Crystal record: La2AsSe (Fmmm)

La2AsSe was modelled from La2AsSe (Pmmn) by rearranging the As and Se atoms into a pattern of space group Fmmm.

The geometry is from r2SCAN (our DFT code, 500 eV cutoff) under symmetry constraints. Single-point runs followed with the hybrid HSE06 (our DFT code). Values from PBEsol (our DFT code) follow a separate relaxation.

Computing times, on virtual CPUs of a shared AMD EPYC server
Method | k-points | One run
r2SCAN (our DFT code) | 5×5×5 | 2 min on 2 CPUs
r2SCAN (VASP) | 5×5×5 | not given
PBEsol (our DFT code) | 5×5×5 | 1.8 min on 1 CPU
r2SCAN+SOC (our DFT code) | 5×5×5 | 2.4 min on 6 CPUs
HSE06 (our DFT code) | 5×5×5 | 2.1 min on 16 CPUs
HISS (our DFT code) | 5×5×5 | 2.3 min on 16 CPUs
One run is the wall time to compute the 16-atom cell from scratch, at fixed geometry with those k-points, plus any analysis of its bands, orbitals and charges, which differs between methods.

HSE06 tends to make a metal's bands too wide and its moments too large, so a GGA is often nearer to measurement. The density of states is a broadened average over interpolated bands, and can be 20% or more from the value at the Fermi level itself.

data_La2AsSe
_symmetry_space_group_name_H-M 'Fmmm'
_symmetry_Int_Tables_number 69
_cell_length_a 8.699
_cell_length_b 12.307
_cell_length_c 17.419
_cell_angle_alpha 90
_cell_angle_beta 90
_cell_angle_gamma 90
loop_
_atom_site_label
_atom_site_fract_x
_atom_site_fract_y
_atom_site_fract_z
As1 0.25 0.25 0
As2 0 0 0.127
Se1 0 0 0.3746
Se2 0.25 0.25 0.25
La1 0.2437 0 0
La2 0 0.2463 0.1213
La3 0.25 0 0.25

At 0 K, the machine-learned potential PET-OMat-S finds no imaginary vibration in a supercell of 64 atoms. In r2SCAN another ordering, of space group C2/c, lies 3 meV/atom lower.

Formation energy (eV/atom): r2SCAN gives −2.106, PBEsol gives −1.830
Volume per atom (Å³): r2SCAN gives 29.14, PBEsol gives 27.93
Density of states within 0.4 eV of E_F (states/eV per atom): r2SCAN gives 0.42, HSE06 gives 0.34, PBEsol gives 0.42

It has no band gap in r2SCAN, and the states at the Fermi level are mainly La d. It has none in HSE06 or HISS either. BEEF-vdW in the program VASP disagrees on the density of states within 0.4 eV of E_F, giving 0.54 states/eV per atom.